Relaxed structures: TiPdGe

A uniaxial stress strained TiPdGe along [001]. Positive strain is tensile. The atoms and the rest of the lattice relaxed, so that the only stress is the imposed one.

TiPdGe (Pnma), -0.5% uniaxial strain along [001], relaxed in r2SCAN (VASP):
{"group": "Pnma", "cell": {"a": 6.407, "b": 3.854, "c": 7.517}, "sites": [["Ge", "4c", 0.2433, 0.25, 0.124], ["Pd", "4c", 0.1431, 0.25, 0.4389], ["Ti", "4c", 0.0339, 0.25, 0.8168]]}

TiPdGe (Pnma), -0.5% uniaxial strain along [001], relaxed in PBEsol (VASP):
{"group": "Pnma", "cell": {"a": 6.334, "b": 3.84, "c": 7.473}, "sites": [["Ge", "4c", 0.2429, 0.25, 0.1239], ["Pd", "4c", 0.1437, 0.25, 0.4398], ["Ti", "4c", 0.0344, 0.25, 0.816]]}

TiPdGe (Pnma), +0.5% uniaxial strain along [001], relaxed in r2SCAN (VASP):
{"group": "Pnma", "cell": {"a": 6.395, "b": 3.837, "c": 7.592}, "sites": [["Ge", "4c", 0.2434, 0.25, 0.1243], ["Pd", "4c", 0.1434, 0.25, 0.4377], ["Ti", "4c", 0.035, 0.25, 0.8172]]}

TiPdGe (Pnma), +0.5% uniaxial strain along [001], relaxed in PBEsol (VASP):
{"group": "Pnma", "cell": {"a": 6.32, "b": 3.823, "c": 7.548}, "sites": [["Ge", "4c", 0.2429, 0.25, 0.1243], ["Pd", "4c", 0.1441, 0.25, 0.4387], ["Ti", "4c", 0.0357, 0.25, 0.8164]]}

TiPdGe (Pnma), +1% uniaxial strain along [001], relaxed in r2SCAN (VASP):
{"group": "Pnma", "cell": {"a": 6.389, "b": 3.828, "c": 7.63}, "sites": [["Ge", "4c", 0.2434, 0.25, 0.1244], ["Pd", "4c", 0.1436, 0.25, 0.4371], ["Ti", "4c", 0.0356, 0.25, 0.8174]]}

TiPdGe (Pnma), +1% uniaxial strain along [001], relaxed in PBEsol (VASP):
{"group": "Pnma", "cell": {"a": 6.314, "b": 3.815, "c": 7.586}, "sites": [["Ge", "4c", 0.243, 0.25, 0.1245], ["Pd", "4c", 0.1442, 0.25, 0.4381], ["Ti", "4c", 0.0362, 0.25, 0.8166]]}

TiPdGe (Pnma), +1% uniaxial strain along [001], other dimensions held, relaxed in r2SCAN (VASP):
{"group": "Pnma", "cell": {"a": 6.402, "b": 3.845, "c": 7.63}, "sites": [["Ge", "4c", 0.2435, 0.25, 0.1242], ["Pd", "4c", 0.1435, 0.25, 0.4374], ["Ti", "4c", 0.0353, 0.25, 0.8172]]}

TiPdGe (Pnma), +1% uniaxial strain along [001], other dimensions held, relaxed in PBEsol (VASP):
{"group": "Pnma", "cell": {"a": 6.327, "b": 3.832, "c": 7.586}, "sites": [["Ge", "4c", 0.2431, 0.25, 0.1243], ["Pd", "4c", 0.1442, 0.25, 0.4384], ["Ti", "4c", 0.0359, 0.25, 0.8164]]}
